Relaxed structures: Ti2PtNiAl2

In Ti2PtNiAl2, every Pt atom was replaced by Ru, Ag or Au. Each began in the structure of Ti2PtNiAl2, and the atoms and the lattice relaxed within its symmetry.

Ti2PtNiAl2 (P-6m2), relaxed in OFR2 (VASP):
{"group": "P-6m2", "cell": {"a": 4.323, "c": 5.343}, "sites": [["Al", "1b", 0, 0, 0.5], ["Al", "1c", "1/3", "2/3", 0], ["Ni", "1a", 0, 0, 0], ["Pt", "1d", "1/3", "2/3", 0.5], ["Ti", "2i", "2/3", "1/3", 0.245]]}

Ti2RuNiAl2 (P-6m2), unstable to distortion according to a learned potential, relaxed in PBEsol (our DFT code):
{"group": "P-6m2", "cell": {"a": 4.328, "c": 5.197}, "sites": [["Al", "1b", 0, 0, 0.5], ["Al", "1c", "1/3", "2/3", 0], ["Ni", "1a", 0, 0, 0], ["Ru", "1d", "1/3", "2/3", 0.5], ["Ti", "2i", "2/3", "1/3", 0.2578]]}

Ti2RuNiAl2 (P-6m2), unstable to distortion according to a learned potential, relaxed in OFR2 (VASP):
{"group": "P-6m2", "cell": {"a": 4.323, "c": 5.236}, "sites": [["Al", "1b", 0, 0, 0.5], ["Al", "1c", "1/3", "2/3", 0], ["Ni", "1a", 0, 0, 0], ["Ru", "1d", "1/3", "2/3", 0.5], ["Ti", "2i", "2/3", "1/3", 0.2572]]}

Ti2AgNiAl2 (P-6m2), relaxed in PBEsol (our DFT code):
{"group": "P-6m2", "cell": {"a": 4.337, "c": 5.471}, "sites": [["Ag", "1d", "1/3", "2/3", 0.5], ["Al", "1b", 0, 0, 0.5], ["Al", "1c", "1/3", "2/3", 0], ["Ni", "1a", 0, 0, 0], ["Ti", "2i", "2/3", "1/3", 0.237]]}

Ti2AgNiAl2 (P-6m2), relaxed in OFR2 (VASP):
{"group": "P-6m2", "cell": {"a": 4.33, "c": 5.511}, "sites": [["Ag", "1d", "1/3", "2/3", 0.5], ["Al", "1b", 0, 0, 0.5], ["Al", "1c", "1/3", "2/3", 0], ["Ni", "1a", 0, 0, 0], ["Ti", "2i", "2/3", "1/3", 0.2382]]}

Ti2AuNiAl2 (P-6m2), relaxed in PBEsol (our DFT code):
{"group": "P-6m2", "cell": {"a": 4.326, "c": 5.495}, "sites": [["Al", "1b", 0, 0, 0.5], ["Al", "1c", "1/3", "2/3", 0], ["Au", "1d", "1/3", "2/3", 0.5], ["Ni", "1a", 0, 0, 0], ["Ti", "2i", "2/3", "1/3", 0.2367]]}

Ti2AuNiAl2 (P-6m2), relaxed in OFR2 (VASP):
{"group": "P-6m2", "cell": {"a": 4.318, "c": 5.532}, "sites": [["Al", "1b", 0, 0, 0.5], ["Al", "1c", "1/3", "2/3", 0], ["Au", "1d", "1/3", "2/3", 0.5], ["Ni", "1a", 0, 0, 0], ["Ti", "2i", "2/3", "1/3", 0.2374]]}
